Tetragonal La2Pd3Pt9Sb2 from first principles

This crystal was derived from LaPd6Bi (P4/mmm) by replacing Bi by Sb, then replacing 75% of the Pd by Pt in an ordered pattern.

The geometry is from r2SCAN (VASP, 450 eV cutoff) under symmetry constraints. Values from PBEsol (VASP) and the machine-learned potential PET-MAD-S 1.6 follow a separate relaxation.

Computing times, on virtual CPUs of a shared Intel Xeon server
Method | k-points | One run
r2SCAN (VASP) | 6×6×6 | 3.3 min on 8 CPUs
PBEsol (VASP) | 6×6×6 | 3.4 min on 4 CPUs
MS1 (VASP) | 6×6×6 | 5.9 min on 4 CPUs
PET-MAD-S 1.6 | n/a | under 1 s on 1 CPU
One run is the wall time to compute the 16-atom cell from scratch, at fixed geometry with those k-points, plus any analysis of its bands, orbitals and charges, which differs between methods.

The density of states is a broadened average over interpolated bands, and can be 20% or more from the value at the Fermi level itself.

Property | Method and value
Formation energy (eV/atom) | r2SCAN gives −0.556, PBEsol gives −0.524, PET-MAD-S 1.6 gives −0.577
Volume per atom (Å³) | r2SCAN gives 17.61, PBEsol gives 17.14, PET-MAD-S 1.6 gives 17.64
Bulk modulus (GPa) | PET-MAD-S 1.6 gives 152
Density of states within 0.4 eV of E_F (states/eV per atom) | r2SCAN gives 0.35, PBEsol gives 0.37

It has no band gap in r2SCAN, and the states at the Fermi level are mainly Pt d.

At 0 K, PET-MAD-S 1.6 finds no imaginary vibration in a supercell of 64 atoms. Its r2SCAN energy of mixing from LaPd6Sb and LaPt6Sb in the P4/mmm structure is −27 meV/atom.

The crystal is tetragonal (I4/mmm). Its primitive cell in POSCAR format:
La2Pd3Pt9Sb2
1.0
-4.1452 4.1452 0
-4.1452 -4.1452 0
4.1452 0 8.1988
Pt Pd La Sb
9 3 2 2
Direct
0 0.5 0
0.3818 0.8818 0.2667
0.8849 0.3849 0.2667
0.6182 0.1182 0.7333
0.1151 0.6151 0.7333
0.8849 0.8818 0.2667
0.3818 0.3849 0.2667
0.1151 0.1182 0.7333
0.6182 0.6151 0.7333
0.5 0 0
0.2522 0.7522 0.5043
0.7478 0.2478 0.4957
0 0 0
0.5 0.5 0
0.25 0.25 0.5
0.75 0.75 0.5